Relaxed structures: Cd4SSe2Te

In Cd4SSe2Te, one Cd atom in 16 (next to 1 S and 3 Se) was replaced by In or Hg. All runs used one cell of 32 atoms, in which the atoms and the lattice relaxed.

Cd4SSe2Te (P3m1), relaxed in PBE+D3(BJ) (CP2K):
{"group": "P3m1", "cell": {"a": 4.363, "c": 14.272}, "sites": [["Cd", "1a", 0, 0, 0.2365], ["Cd", "1a", 0, 0, 0.7617], ["Cd", "1c", "2/3", "1/3", 0.5154], ["Cd", "1c", "2/3", "1/3", 0.9887], ["S", "1a", 0, 0, 0.9406], ["Se", "1c", "2/3", "1/3", 0.1757], ["Se", "1c", "2/3", "1/3", 0.7009], ["Te", "1a", 0, 0, 0.4344]]}

In substituting for Cd (next to 1 S and 3 Se) in Cd4SSe2Te (P3m1), 1 in 16, relaxed in PBEsol (VASP):
{"group": "P3m1", "cell": {"a": 8.706, "c": 14.187}, "sites": [["Cd", "1a", 0, 0, 0.2358], ["Cd", "1b", "1/3", "2/3", 0.5137], ["Cd", "1b", "1/3", "2/3", 0.9904], ["Cd", "3d", 0.0043, 0.5022, 0.764], ["Cd", "3d", 0.3336, 0.1668, 0.5135], ["Cd", "3d", 0.3363, 0.1682, 0.989], ["Cd", "3d", 0.5002, 0.0004, 0.2355], ["In", "1a", 0, 0, 0.7595], ["S", "1a", 0, 0, 0.9386], ["S", "3d", 0.0009, 0.5004, 0.9417], ["Se", "1b", "1/3", "2/3", 0.1771], ["Se", "1b", "1/3", "2/3", 0.6998], ["Se", "3d", 0.3328, 0.1664, 0.1758], ["Se", "3d", 0.3363, 0.1681, 0.701], ["Te", "1a", 0, 0, 0.435], ["Te", "3d", 0.5, 0.0001, 0.4347]]}

In substituting for Cd (next to 1 S and 3 Se) in Cd4SSe2Te (P3m1), 1 in 16, relaxed in PBE+D3(BJ) (CP2K):
{"group": "P3m1", "cell": {"a": 8.767, "c": 14.304}, "sites": [["Cd", "1a", 0, 0, 0.2364], ["Cd", "1b", "1/3", "2/3", 0.5137], ["Cd", "1b", "1/3", "2/3", 0.9906], ["Cd", "3d", 0.0043, 0.5021, 0.7641], ["Cd", "3d", 0.334, 0.167, 0.5133], ["Cd", "3d", 0.3363, 0.1682, 0.9893], ["Cd", "3d", 0.5002, 0.0005, 0.2357], ["In", "1a", 0, 0, 0.7596], ["S", "1a", 0, 0, 0.9391], ["S", "3d", 0.0008, 0.5004, 0.9418], ["Se", "1b", "1/3", "2/3", 0.177], ["Se", "1b", "1/3", "2/3", 0.6996], ["Se", "3d", 0.3327, 0.1664, 0.1758], ["Se", "3d", 0.337, 0.1685, 0.7007], ["Te", "1a", 0, 0, 0.4349], ["Te", "3d", 0.0001, 0.5001, 0.4343]]}

Hg substituting for Cd (next to 1 S and 3 Se) in Cd4SSe2Te (P3m1), 1 in 16, relaxed in PBEsol (VASP):
{"group": "P3m1", "cell": {"a": 8.665, "c": 14.187}, "sites": [["Cd", "1a", 0, 0, 0.236], ["Cd", "1b", "1/3", "2/3", 0.5163], ["Cd", "1b", "1/3", "2/3", 0.9886], ["Cd", "3d", 0.0002, 0.5001, 0.236], ["Cd", "3d", 0.0003, 0.5001, 0.7621], ["Cd", "3d", 0.3335, 0.1668, 0.5153], ["Cd", "3d", 0.3337, 0.1669, 0.9889], ["Hg", "1a", 0, 0, 0.7618], ["S", "1a", 0, 0, 0.9421], ["S", "3d", 0.5, 0, 0.9406], ["Se", "1b", "1/3", "2/3", 0.1754], ["Se", "1b", "1/3", "2/3", 0.7013], ["Se", "3d", 0.3335, 0.1667, 0.1758], ["Se", "3d", 0.3354, 0.1677, 0.7003], ["Te", "1a", 0, 0, 0.4344], ["Te", "3d", 0.0005, 0.5003, 0.4343]]}

Hg substituting for Cd (next to 1 S and 3 Se) in Cd4SSe2Te (P3m1), 1 in 16, relaxed in PBE+D3(BJ) (CP2K):
{"group": "P3m1", "cell": {"a": 8.728, "c": 14.298}, "sites": [["Cd", "1a", 0, 0, 0.2363], ["Cd", "1b", "1/3", "2/3", 0.516], ["Cd", "1b", "1/3", "2/3", 0.9888], ["Cd", "3d", 0.0002, 0.5001, 0.2363], ["Cd", "3d", 0.0005, 0.5002, 0.7622], ["Cd", "3d", 0.3335, 0.1667, 0.515], ["Cd", "3d", 0.3339, 0.1669, 0.989], ["Hg", "1a", 0, 0, 0.7619], ["S", "1a", 0, 0, 0.9427], ["S", "3d", 0.5, 0, 0.9407], ["Se", "1b", "1/3", "2/3", 0.1755], ["Se", "1b", "1/3", "2/3", 0.701], ["Se", "3d", 0.3335, 0.1667, 0.1758], ["Se", "3d", 0.3361, 0.168, 0.7], ["Te", "1a", 0, 0, 0.4342], ["Te", "3d", 0.0005, 0.5002, 0.4341]]}
